Relaxed structures: Cu3TaSe4

One point defect at a time was put into Cu3TaSe4: Se vacancy; Cu-on-Ta antisite. The perfect cell has 32 atoms. Its lattice was held, and the atoms relaxed.

A neutral Se vacancy in Cu3TaSe4 (P-43m), 32-atom cell, relaxed in PBE (GPAW):
{"group": "R3m", "cell": {"a": 16.241, "c": 9.946}, "sites": [["Cu", "9b", 0.0729, 0.1457, 0.1737], ["Cu", "9b", 0.1709, 0.0854, 0.8328], ["Cu", "18c", 0.0815, 0.4117, 0.1656], ["Se", "9b", 0.0027, 0.5014, 0.2474], ["Se", "9b", 0.0827, 0.1654, 0.9194], ["Se", "9b", 0.1735, 0.0868, 0.5844], ["Se", "18c", 0.0899, 0.4228, 0.9168], ["Ta", "3a", 0, 0, 0.9855], ["Ta", "9b", 0.0052, 0.5026, 0]]}

A neutral Cu-on-Ta antisite in Cu3TaSe4 (P-43m), 32-atom cell, spin-polarized, relaxed in PBE (GPAW):
{"group": "I-43m", "cell": {"a": 11.484}, "sites": [["Cu", "2a", 0, 0, 0], ["Cu", "12d", 0, 0.25, 0.5], ["Cu", "12e", 0, 0, 0.2448], ["Se", "8c", 0.122, 0.122, 0.878], ["Se", "24g", 0.1234, 0.1234, 0.3756], ["Ta", "6b", 0, 0, 0.5]]}
